Relaxed structures: Fe6PtPd

In Fe6PtPd, every Fe atom was replaced by Mn, Co, Ni or Ru. Each began in the structure of Fe6PtPd, and the atoms and the lattice relaxed within its symmetry.

Fe6PtPd (Fm-3m), spin-polarized, relaxed in r2SCAN (GPAW):
{"group": "Fm-3m", "cell": {"a": 7.5}, "sites": [["Fe", "24d", 0, 0.25, 0.25], ["Pd", "4a", 0, 0, 0], ["Pt", "4b", 0, 0, 0.5]]}

Mn6PtPd (Fm-3m), spin-polarized, unstable to distortion according to a learned potential, relaxed in r2SCAN (GPAW) (doubtful):
{"group": "Fm-3m", "cell": {"a": 7.891}, "sites": [["Mn", "24d", 0, 0.25, 0.25], ["Pd", "4a", 0, 0, 0], ["Pt", "4b", 0, 0, 0.5]]}

Ni6PtPd (Fm-3m), spin-polarized, relaxed in r2SCAN (GPAW):
{"group": "Fm-3m", "cell": {"a": 7.247}, "sites": [["Ni", "24d", 0, 0.25, 0.25], ["Pd", "4a", 0, 0, 0], ["Pt", "4b", 0, 0, 0.5]]}

Ru6PtPd (Fm-3m), relaxed in LDA (GPAW):
{"group": "Fm-3m", "cell": {"a": 7.528}, "sites": [["Pd", "4a", 0, 0, 0], ["Pt", "4b", 0, 0, 0.5], ["Ru", "24d", 0, 0.25, 0.25]]}

Ru6PtPd (Fm-3m), relaxed in r2SCAN (GPAW):
{"group": "Fm-3m", "cell": {"a": 7.641}, "sites": [["Pd", "4a", 0, 0, 0], ["Pt", "4b", 0, 0, 0.5], ["Ru", "24d", 0, 0.25, 0.25]]}

Ru6PtPd (Fm-3m), held on the lattice of Fe6PtPd, relaxed in PBEsol (Quantum ESPRESSO):
{"group": "Fm-3m", "cell": {"a": 7.343}, "sites": [["Pd", "4a", 0, 0, 0], ["Pt", "4b", 0, 0, 0.5], ["Ru", "24d", 0, 0.25, 0.25]]}

Ru6PtPd (Fm-3m), held on the lattice of Fe6PtPd, relaxed in r2SCAN (GPAW):
{"group": "Fm-3m", "cell": {"a": 7.5}, "sites": [["Pd", "4a", 0, 0, 0], ["Pt", "4b", 0, 0, 0.5], ["Ru", "24d", 0, 0.25, 0.25]]}
